Relaxed structures: SrAgCuSi2

In SrAgCuSi2, one Ag atom in 5 was replaced by Zn, Cd or Pt. All runs used one cell of 25 atoms, in which the atoms and the lattice relaxed.

Zn substituting for Ag in SrAgCuSi2 (I-4m2), 1 in 5, relaxed in r2SCAN:
{"group": "I-4", "cell": {"a": 9.542, "c": 10.222}, "sites": [["Ag", "8g", 0.1014, 0.8007, 0.25], ["Cu", "2c", 0, 0.5, 0.25], ["Cu", "8g", 0.1006, 0.801, 0.7507], ["Si", "4e", 0, 0, 0.3843], ["Si", "8g", 0.0982, 0.3033, 0.8823], ["Si", "8g", 0.0985, 0.3016, 0.1158], ["Sr", "2a", 0, 0, 0], ["Sr", "8g", 0.1001, 0.2999, 0.5006], ["Zn", "2d", 0, 0.5, 0.75]]}

Zn substituting for Ag in SrAgCuSi2 (I-4m2), 1 in 5, relaxed in PBEsol:
{"group": "I-4", "cell": {"a": 9.436, "c": 10.155}, "sites": [["Ag", "8g", 0.1012, 0.8007, 0.25], ["Cu", "2c", 0, 0.5, 0.25], ["Cu", "8g", 0.1005, 0.8008, 0.7506], ["Si", "4e", 0, 0, 0.3835], ["Si", "8g", 0.0986, 0.3029, 0.8817], ["Si", "8g", 0.0987, 0.3013, 0.1167], ["Sr", "2a", 0, 0, 0], ["Sr", "8g", 0.1, 0.3002, 0.5008], ["Zn", "2d", 0, 0.5, 0.75]]}

Zn substituting for Ag in SrAgCuSi2 (I-4m2), 1 in 5, relaxed in HSE06:
{"group": "I-4", "cell": {"a": 9.571, "c": 10.283}, "sites": [["Ag", "8g", 0.101, 0.8008, 0.2499], ["Cu", "2c", 0, 0.5, 0.25], ["Cu", "8g", 0.1008, 0.8009, 0.7508], ["Si", "4e", 0, 0, 0.3861], ["Si", "8g", 0.0986, 0.3026, 0.8845], ["Si", "8g", 0.0986, 0.3019, 0.1142], ["Sr", "2a", 0, 0, 0], ["Sr", "8g", 0.1001, 0.3, 0.5004], ["Zn", "2d", 0, 0.5, 0.75]]}

Cd substituting for Ag in SrAgCuSi2 (I-4m2), 1 in 5, relaxed in r2SCAN:
{"group": "I-4", "cell": {"a": 9.582, "c": 10.317}, "sites": [["Ag", "8g", 0.1001, 0.8017, 0.2504], ["Cd", "2d", 0, 0.5, 0.75], ["Cu", "2c", 0, 0.5, 0.25], ["Cu", "8g", 0.1004, 0.8021, 0.75], ["Si", "4e", 0, 0, 0.385], ["Si", "8g", 0.1001, 0.3003, 0.1182], ["Si", "8g", 0.1019, 0.2958, 0.8883], ["Sr", "2a", 0, 0, 0], ["Sr", "8g", 0.0995, 0.2999, 0.4982]]}

Cd substituting for Ag in SrAgCuSi2 (I-4m2), 1 in 5, relaxed in PBEsol:
{"group": "I-4", "cell": {"a": 9.472, "c": 10.245}, "sites": [["Ag", "8g", 0.0999, 0.8015, 0.2506], ["Cd", "2d", 0, 0.5, 0.75], ["Cu", "2c", 0, 0.5, 0.25], ["Cu", "8g", 0.1001, 0.8013, 0.7498], ["Si", "4e", 0, 0, 0.3842], ["Si", "8g", 0.1001, 0.3002, 0.1191], ["Si", "8g", 0.1022, 0.2954, 0.8875], ["Sr", "2a", 0, 0, 0], ["Sr", "8g", 0.0995, 0.3001, 0.4985]]}

Cd substituting for Ag in SrAgCuSi2 (I-4m2), 1 in 5, relaxed in HSE06:
{"group": "I-4", "cell": {"a": 9.616, "c": 10.361}, "sites": [["Ag", "8g", 0.1003, 0.8018, 0.2504], ["Cd", "2d", 0, 0.5, 0.75], ["Cu", "2c", 0, 0.5, 0.25], ["Cu", "8g", 0.1005, 0.8018, 0.7501], ["Si", "4e", 0, 0, 0.3866], ["Si", "8g", 0.0999, 0.3005, 0.1168], ["Si", "8g", 0.1018, 0.2958, 0.8898], ["Sr", "2a", 0, 0, 0], ["Sr", "8g", 0.0996, 0.2999, 0.498]]}

Pt substituting for Ag in SrAgCuSi2 (I-4m2), 1 in 5, relaxed in r2SCAN:
{"group": "I-4", "cell": {"a": 9.583, "c": 10.117}, "sites": [["Ag", "8g", 0.1052, 0.801, 0.2491], ["Cu", "2c", 0, 0.5, 0.25], ["Cu", "8g", 0.1006, 0.8007, 0.7518], ["Pt", "2d", 0, 0.5, 0.75], ["Si", "4e", 0, 0, 0.3821], ["Si", "8g", 0.0949, 0.3102, 0.8784], ["Si", "8g", 0.0977, 0.3006, 0.1164], ["Sr", "2a", 0, 0, 0], ["Sr", "8g", 0.1009, 0.2977, 0.4976]]}

Pt substituting for Ag in SrAgCuSi2 (I-4m2), 1 in 5, relaxed in PBEsol:
{"group": "I-4", "cell": {"a": 9.48, "c": 10.059}, "sites": [["Ag", "8g", 0.1046, 0.8009, 0.249], ["Cu", "2c", 0, 0.5, 0.25], ["Cu", "8g", 0.1004, 0.8004, 0.7514], ["Pt", "2d", 0, 0.5, 0.75], ["Si", "4e", 0, 0, 0.3815], ["Si", "8g", 0.0956, 0.309, 0.8785], ["Si", "8g", 0.0981, 0.3003, 0.1173], ["Sr", "2a", 0, 0, 0], ["Sr", "8g", 0.1007, 0.298, 0.4979]]}

Pt substituting for Ag in SrAgCuSi2 (I-4m2), 1 in 5, relaxed in HSE06:
{"group": "I-4", "cell": {"a": 9.619, "c": 10.136}, "sites": [["Ag", "8g", 0.1058, 0.8012, 0.2489], ["Cu", "2c", 0, 0.5, 0.25], ["Cu", "8g", 0.1007, 0.8009, 0.7521], ["Pt", "2d", 0, 0.5, 0.75], ["Si", "4e", 0, 0, 0.3835], ["Si", "8g", 0.0942, 0.3121, 0.8795], ["Si", "8g", 0.0976, 0.3007, 0.1147], ["Sr", "2a", 0, 0, 0], ["Sr", "8g", 0.1009, 0.2974, 0.4974]]}
